Computed properties of HfAgNiCu (Pmmm)

HfAgNiCu was modelled from HfRhNiCu (Pmmm) by replacing Rh by Ag.

How was it computed?
The geometry is from r2SCAN (our DFT code, 500 eV cutoff) under symmetry constraints. Single-point runs followed with the hybrid HSE06 (our DFT code). Values from PBEsol (our DFT code) and the machine-learned potential PET-OMat-S follow a separate relaxation.

Computing times, on virtual CPUs of a shared AMD EPYC server
Method | k-points | One run
r2SCAN (our DFT code) | 10×10×10 | 74 s on 1 CPU
r2SCAN (VASP) | 10×10×10 | not given
PBEsol (our DFT code) | 10×10×10 | 49 s on 1 CPU
r2SCAN+rVV10 (our DFT code) | 10×10×10 | 52 s on 1 CPU
MS-PBEl (VASP) | 10×10×10 | not given
HSE06 (our DFT code) | 8×8×8 | 49 s on 4 CPUs
PET-OMat-S | n/a | under 1 s on 1 CPU
PBEsol+DMFT (w2dynamics) | 16×12×10 | not given
One run is the wall time to compute the 4-atom cell from scratch, at fixed geometry with those k-points, plus any analysis of its bands, orbitals and charges, which differs between methods. DMFT's k-points and times are for primitive cells, which can have fewer atoms, and one run covers its bands and all the iterations of its loop.

The cell's proportions changed by 50% as it relaxed. A machine-learned potential finds that this structure, once disturbed, distorts and gains at least 43 meV per atom. The properties listed below are for a state with no moment on Ni. The Fermi velocity is from interpolated bands, which at times puts it 10 to 20% too low. HSE06 tends to make a metal's bands too wide and its moments too large, so a GGA is often nearer to measurement. The density of states is a broadened average over interpolated bands, and can be 20% or more from the value at the Fermi level itself.

Where are the atoms?
{"space_group": "Pmmm (No. 47)", "abc_angstrom": [3.084, 4.25, 4.582], "angles": [90, 90, 90], "sites": [["Ni", "1f", 0.5, 0.5, 0], ["Cu", "1d", 0.5, 0, 0.5], ["Ag", "1g", 0, 0.5, 0.5], ["Hf", "1a", 0, 0, 0]]}

What does the calculation predict?
Property | r2SCAN | HSE06 | PBEsol | PET-OMat-S
Formation energy (eV/atom) | 0.016 | n/a | −0.034 | −0.027
Volume per atom (Å³) | 15.02 | n/a | 14.72 | 15.36
Bulk modulus (GPa) | n/a | n/a | 150 | 128
Density of states at E_F (states/eV per atom) | 0.56 | 0.42 | 0.60 | n/a
Shear modulus (GPa) | n/a | n/a | 43 | 30
Debye temperature from elasticity (K) | n/a | n/a | 265 | 223
Highest phonon at Γ (cm⁻¹) | n/a | n/a | 215 | 199
Mean Fermi velocity (10⁵ m/s) | 4.8 | 6.1 | 4.5 | n/a

It has no band gap in r2SCAN. It has none in HSE06 either. Dynamical mean-field theory (PBEsol+DMFT in w2dynamics; U = 8.5 eV and J = 0.93 eV on Ni d) describes the paramagnet at 600 K. Such results depend on U and J. The paramagnet is a Fermi liquid. It has a mass enhancement of 1.1 and no large unscreened d moment.

What is known of its stability?
At 0 K, PBEsol finds it unstable, with imaginary vibration at the zone centre (down to 50i cm⁻¹).